Relaxed structures: MgZnPt6

Biaxial strain was applied to MgZnPt6 in the (111) plane. Positive strain is tensile. The atoms and the rest of the lattice relaxed, so that the only stress is the imposed one.

MgZnPt6 (Fm-3m), relaxed in rVV10 (our DFT code):
{"group": "Fm-3m", "cell": {"a": 7.963}, "sites": [["Mg", "4b", 0, 0, 0.5], ["Pt", "24d", 0, 0.25, 0.25], ["Zn", "4a", 0, 0, 0]]}

MgZnPt6 (Fm-3m), relaxed in BEEF-vdW (VASP):
{"group": "Fm-3m", "cell": {"a": 7.943}, "sites": [["Mg", "4b", 0, 0, 0.5], ["Pt", "24d", 0, 0.25, 0.25], ["Zn", "4a", 0, 0, 0]]}

MgZnPt6 (Fm-3m), relaxed in r2SCAN+SOC (our DFT code):
{"group": "Fm-3m", "cell": {"a": 7.82}, "sites": [["Mg", "4b", 0, 0, 0.5], ["Pt", "24d", 0, 0.25, 0.25], ["Zn", "4a", 0, 0, 0]]}

MgZnPt6 (Fm-3m), relaxed in HISS (our DFT code):
{"group": "Fm-3m", "cell": {"a": 7.781}, "sites": [["Mg", "4b", 0, 0, 0.5], ["Pt", "24d", 0, 0.25, 0.25], ["Zn", "4a", 0, 0, 0]]}

MgZnPt6 (Fm-3m), -0.8% biaxial strain in the (111) plane, relaxed in r2SCAN (our DFT code):
{"group": "R-3m", "cell": {"a": 5.487, "c": 13.638}, "sites": [["Mg", "3b", 0, 0, 0.5], ["Pt", "9d", 0, 0.5, 0.5], ["Pt", "9e", 0, 0.5, 0], ["Zn", "3a", 0, 0, 0]]}

MgZnPt6 (Fm-3m), -0.8% biaxial strain in the (111) plane, relaxed in PBEsol (VASP):
{"group": "R-3m", "cell": {"a": 5.459, "c": 13.564}, "sites": [["Mg", "3b", 0, 0, 0.5], ["Pt", "9d", 0, 0.5, 0.5], ["Pt", "9e", 0, 0.5, 0], ["Zn", "3a", 0, 0, 0]]}

MgZnPt6 (Fm-3m), -0.8% biaxial strain in the (111) plane, relaxed in rVV10 (our DFT code):
{"group": "R-3m", "cell": {"a": 5.586, "c": 13.883}, "sites": [["Mg", "3b", 0, 0, 0.5], ["Pt", "9d", 0, 0.5, 0.5], ["Pt", "9e", 0, 0.5, 0], ["Zn", "3a", 0, 0, 0]]}

MgZnPt6 (Fm-3m), -0.8% biaxial strain in the (111) plane, relaxed in BEEF-vdW (VASP):
{"group": "R-3m", "cell": {"a": 5.571, "c": 13.847}, "sites": [["Mg", "3b", 0, 0, 0.5], ["Pt", "9d", 0, 0.5, 0.5], ["Pt", "9e", 0, 0.5, 0], ["Zn", "3a", 0, 0, 0]]}

MgZnPt6 (Fm-3m), -0.8% biaxial strain in the (111) plane, relaxed in r2SCAN+SOC (our DFT code):
{"group": "R-3m", "cell": {"a": 5.486, "c": 13.636}, "sites": [["Mg", "3b", 0, 0, 0.5], ["Pt", "9d", 0, 0.5, 0.5], ["Pt", "9e", 0, 0.5, 0], ["Zn", "3a", 0, 0, 0]]}

MgZnPt6 (Fm-3m), -0.8% biaxial strain in the (111) plane, relaxed in HSE06 (our DFT code):
{"group": "R-3m", "cell": {"a": 5.477, "c": 13.61}, "sites": [["Mg", "3b", 0, 0, 0.5], ["Pt", "9d", 0, 0.5, 0.5], ["Pt", "9e", 0, 0.5, 0], ["Zn", "3a", 0, 0, 0]]}

MgZnPt6 (Fm-3m), -0.8% biaxial strain in the (111) plane, relaxed in HISS (our DFT code):
{"group": "R-3m", "cell": {"a": 5.458, "c": 13.558}, "sites": [["Mg", "3b", 0, 0, 0.5], ["Pt", "9d", 0, 0.5, 0.5], ["Pt", "9e", 0, 0.5, 0], ["Zn", "3a", 0, 0, 0]]}

MgZnPt6 (Fm-3m), -1.6% biaxial strain in the (111) plane, relaxed in r2SCAN (our DFT code):
{"group": "R-3m", "cell": {"a": 5.443, "c": 13.727}, "sites": [["Mg", "3b", 0, 0, 0.5], ["Pt", "9d", 0, 0.5, 0.5], ["Pt", "9e", 0, 0.5, 0], ["Zn", "3a", 0, 0, 0]]}

MgZnPt6 (Fm-3m), -1.6% biaxial strain in the (111) plane, relaxed in PBEsol (VASP):
{"group": "R-3m", "cell": {"a": 5.415, "c": 13.648}, "sites": [["Mg", "3b", 0, 0, 0.5], ["Pt", "9d", 0, 0.5, 0.5], ["Pt", "9e", 0, 0.5, 0], ["Zn", "3a", 0, 0, 0]]}

MgZnPt6 (Fm-3m), -1.6% biaxial strain in the (111) plane, relaxed in rVV10 (our DFT code):
{"group": "R-3m", "cell": {"a": 5.541, "c": 13.973}, "sites": [["Mg", "3b", 0, 0, 0.5], ["Pt", "9d", 0, 0.5, 0.5], ["Pt", "9e", 0, 0.5, 0], ["Zn", "3a", 0, 0, 0]]}

MgZnPt6 (Fm-3m), -1.6% biaxial strain in the (111) plane, relaxed in BEEF-vdW (VASP):
{"group": "R-3m", "cell": {"a": 5.527, "c": 13.936}, "sites": [["Mg", "3b", 0, 0, 0.5], ["Pt", "9d", 0, 0.5, 0.5], ["Pt", "9e", 0, 0.5, 0], ["Zn", "3a", 0, 0, 0]]}

MgZnPt6 (Fm-3m), -1.6% biaxial strain in the (111) plane, relaxed in r2SCAN+SOC (our DFT code):
{"group": "R-3m", "cell": {"a": 5.441, "c": 13.727}, "sites": [["Mg", "3b", 0, 0, 0.5], ["Pt", "9d", 0, 0.5, 0.5], ["Pt", "9e", 0, 0.5, 0], ["Zn", "3a", 0, 0, 0]]}

MgZnPt6 (Fm-3m), -1.6% biaxial strain in the (111) plane, relaxed in HSE06 (our DFT code):
{"group": "R-3m", "cell": {"a": 5.433, "c": 13.697}, "sites": [["Mg", "3b", 0, 0, 0.5], ["Pt", "9d", 0, 0.5, 0.5], ["Pt", "9e", 0, 0.5, 0], ["Zn", "3a", 0, 0, 0]]}

MgZnPt6 (Fm-3m), -1.6% biaxial strain in the (111) plane, relaxed in HISS (our DFT code):
{"group": "R-3m", "cell": {"a": 5.414, "c": 13.641}, "sites": [["Mg", "3b", 0, 0, 0.5], ["Pt", "9d", 0, 0.5, 0.5], ["Pt", "9e", 0, 0.5, 0], ["Zn", "3a", 0, 0, 0]]}

MgZnPt6 (Fm-3m), -2.4% biaxial strain in the (111) plane, relaxed in r2SCAN (our DFT code):
{"group": "R-3m", "cell": {"a": 5.399, "c": 13.818}, "sites": [["Mg", "3b", 0, 0, 0.5], ["Pt", "9d", 0, 0.5, 0.5], ["Pt", "9e", 0, 0.5, 0], ["Zn", "3a", 0, 0, 0]]}

MgZnPt6 (Fm-3m), -2.4% biaxial strain in the (111) plane, relaxed in PBEsol (VASP):
{"group": "R-3m", "cell": {"a": 5.371, "c": 13.733}, "sites": [["Mg", "3b", 0, 0, 0.5], ["Pt", "9d", 0, 0.5, 0.5], ["Pt", "9e", 0, 0.5, 0], ["Zn", "3a", 0, 0, 0]]}

MgZnPt6 (Fm-3m), -2.4% biaxial strain in the (111) plane, relaxed in rVV10 (our DFT code):
{"group": "R-3m", "cell": {"a": 5.496, "c": 14.065}, "sites": [["Mg", "3b", 0, 0, 0.5], ["Pt", "9d", 0, 0.5, 0.5], ["Pt", "9e", 0, 0.5, 0], ["Zn", "3a", 0, 0, 0]]}

MgZnPt6 (Fm-3m), -2.4% biaxial strain in the (111) plane, relaxed in BEEF-vdW (VASP):
{"group": "R-3m", "cell": {"a": 5.482, "c": 14.026}, "sites": [["Mg", "3b", 0, 0, 0.5], ["Pt", "9d", 0, 0.5, 0.5], ["Pt", "9e", 0, 0.5, 0], ["Zn", "3a", 0, 0, 0]]}

MgZnPt6 (Fm-3m), -2.4% biaxial strain in the (111) plane, relaxed in r2SCAN+SOC (our DFT code):
{"group": "R-3m", "cell": {"a": 5.397, "c": 13.82}, "sites": [["Mg", "3b", 0, 0, 0.5], ["Pt", "9d", 0, 0.5, 0.5], ["Pt", "9e", 0, 0.5, 0], ["Zn", "3a", 0, 0, 0]]}

MgZnPt6 (Fm-3m), -2.4% biaxial strain in the (111) plane, relaxed in HSE06 (our DFT code):
{"group": "R-3m", "cell": {"a": 5.389, "c": 13.787}, "sites": [["Mg", "3b", 0, 0, 0.5], ["Pt", "9d", 0, 0.5, 0.5], ["Pt", "9e", 0, 0.5, 0], ["Zn", "3a", 0, 0, 0]]}

MgZnPt6 (Fm-3m), -2.4% biaxial strain in the (111) plane, relaxed in HISS (our DFT code):
{"group": "R-3m", "cell": {"a": 5.37, "c": 13.729}, "sites": [["Mg", "3b", 0, 0, 0.5], ["Pt", "9d", 0, 0.5, 0.5], ["Pt", "9e", 0, 0.5, 0], ["Zn", "3a", 0, 0, 0]]}

MgZnPt6 (Fm-3m), -2.4% biaxial strain in the (111) plane, other dimensions held, relaxed in r2SCAN (our DFT code):
{"group": "R-3m", "cell": {"a": 5.399, "c": 13.55}, "sites": [["Mg", "3b", 0, 0, 0.5], ["Pt", "9d", 0, 0.5, 0.5], ["Pt", "9e", 0, 0.5, 0], ["Zn", "3a", 0, 0, 0]]}

MgZnPt6 (Fm-3m), -2.4% biaxial strain in the (111) plane, other dimensions held, relaxed in PBEsol (VASP):
{"group": "R-3m", "cell": {"a": 5.371, "c": 13.481}, "sites": [["Mg", "3b", 0, 0, 0.5], ["Pt", "9d", 0, 0.5, 0.5], ["Pt", "9e", 0, 0.5, 0], ["Zn", "3a", 0, 0, 0]]}

MgZnPt6 (Fm-3m), -2.4% biaxial strain in the (111) plane, other dimensions held, relaxed in rVV10 (our DFT code):
{"group": "R-3m", "cell": {"a": 5.496, "c": 13.793}, "sites": [["Mg", "3b", 0, 0, 0.5], ["Pt", "9d", 0, 0.5, 0.5], ["Pt", "9e", 0, 0.5, 0], ["Zn", "3a", 0, 0, 0]]}

MgZnPt6 (Fm-3m), -2.4% biaxial strain in the (111) plane, other dimensions held, relaxed in BEEF-vdW (VASP):
{"group": "R-3m", "cell": {"a": 5.482, "c": 13.757}, "sites": [["Mg", "3b", 0, 0, 0.5], ["Pt", "9d", 0, 0.5, 0.5], ["Pt", "9e", 0, 0.5, 0], ["Zn", "3a", 0, 0, 0]]}

MgZnPt6 (Fm-3m), -2.4% biaxial strain in the (111) plane, other dimensions held, relaxed in r2SCAN+SOC (our DFT code):
{"group": "R-3m", "cell": {"a": 5.397, "c": 13.545}, "sites": [["Mg", "3b", 0, 0, 0.5], ["Pt", "9d", 0, 0.5, 0.5], ["Pt", "9e", 0, 0.5, 0], ["Zn", "3a", 0, 0, 0]]}

MgZnPt6 (Fm-3m), -2.4% biaxial strain in the (111) plane, other dimensions held, relaxed in HSE06 (our DFT code):
{"group": "R-3m", "cell": {"a": 5.389, "c": 13.524}, "sites": [["Mg", "3b", 0, 0, 0.5], ["Pt", "9d", 0, 0.5, 0.5], ["Pt", "9e", 0, 0.5, 0], ["Zn", "3a", 0, 0, 0]]}

MgZnPt6 (Fm-3m), -2.4% biaxial strain in the (111) plane, other dimensions held, relaxed in HISS (our DFT code):
{"group": "R-3m", "cell": {"a": 5.37, "c": 13.477}, "sites": [["Mg", "3b", 0, 0, 0.5], ["Pt", "9d", 0, 0.5, 0.5], ["Pt", "9e", 0, 0.5, 0], ["Zn", "3a", 0, 0, 0]]}
